LaPdAs2 (R-3m)

LaPdAs2 was derived from LaIrAs2 (R-3m) by replacing Ir by Pd.

Structure relaxed by PBEsol in our DFT code. Relaxed separately: the machine-learned potential PET-MAD-S 1.6.

Computing times, on virtual CPUs of a shared AMD EPYC server
Method | k-points | One run
PBEsol (our DFT code) | 10×10×10 | 24 s on 1 CPU
r2SCAN (our DFT code) | 10×10×10 | 25 s on 1 CPU
TM (VASP) | 10×10×10 | not given
HSE06 (our DFT code) | 8×8×8 | 42 s on 4 CPUs
PET-MAD-S 1.6 | n/a | under 1 s on 1 CPU
PBEsol+DMFT (w2dynamics) | 10×10×10 | not given
One run is the wall time to compute the 4-atom cell from scratch, at fixed geometry with those k-points, plus any analysis of its bands, orbitals and charges, which differs between methods. DMFT's k-points and times are for primitive cells, which can have fewer atoms, and one run covers its bands and all the iterations of its loop.

The plasma energy is the unscreened one, from the bands' slopes on the Fermi surface, which was sampled on a fine grid of its own, and not on the k-mesh. It is not the plasmon's energy, which is shifted by transitions between bands. Among metals that have been measured, Drude fits to optical data mostly come within 10% of such values for simple and noble metals. They are up to about 40% lower for transition metals and their compounds, and lower still for strongly correlated ones. The mean over directions is a root mean square, and can be far from the value in any one direction: here the values in the basal plane and along c differ by a factor of up to 1.6. The product ρλ of resistivity and mean free path follows from the Fermi surface alone, which was sampled on a fine grid of its own, and not on the k-mesh. It assumes one mean free path λ for all electrons, and gives neither ρ nor λ by itself. The smaller it is, the less resistivity a thin film's or wire's surfaces add. As a guide to real films it is rough: among metals that have been measured, fits to resistivity against thickness match it for some, and are larger for most, at times tenfold. The mean over directions is a harmonic one, and can be far from the value in any one direction: here the values in the basal plane and along c differ by a factor of up to 3.0.

Trigonal, R-3m (No. 166, hexagonal axes), with a = 4.299 Å, c = 15.501 Å
As 6c (0, 0, 0.2199)
La 3a (0, 0, 0)
Pd 3b (0, 0, 1/2)

Formation energy (eV/atom): PBEsol gives −0.851, PET-MAD-S 1.6 gives −0.881
Volume per atom (Å³): PBEsol gives 20.67, PET-MAD-S 1.6 gives 21.26
Drude plasma energy (mean over directions), in eV: PBEsol gives 3.47
Resistivity times mean free path, ρλ (mean over directions), in 10⁻¹⁶ Ω m²: PBEsol gives 18.7

It has no band gap in PBEsol. It has none in HSE06 either. r2SCAN in our DFT code disagrees on the Drude plasma energy (mean over directions), giving 4.79 eV. Dynamical mean-field theory (PBEsol+DMFT in w2dynamics; U = 5.1 eV and J = 0.7 eV on Pd d; a static U of 2 eV on As p; no 4f states) describes the paramagnet at 600 K. Such results depend on U and J, and some true Mott insulators stay metals. The paramagnet is a Fermi liquid. It has a mass enhancement of 1.0 and no large unscreened d moment.

At 0 K, PBEsol finds no imaginary vibration at the zone centre, though PET-MAD-S 1.6 finds almost no stiffness against one strain.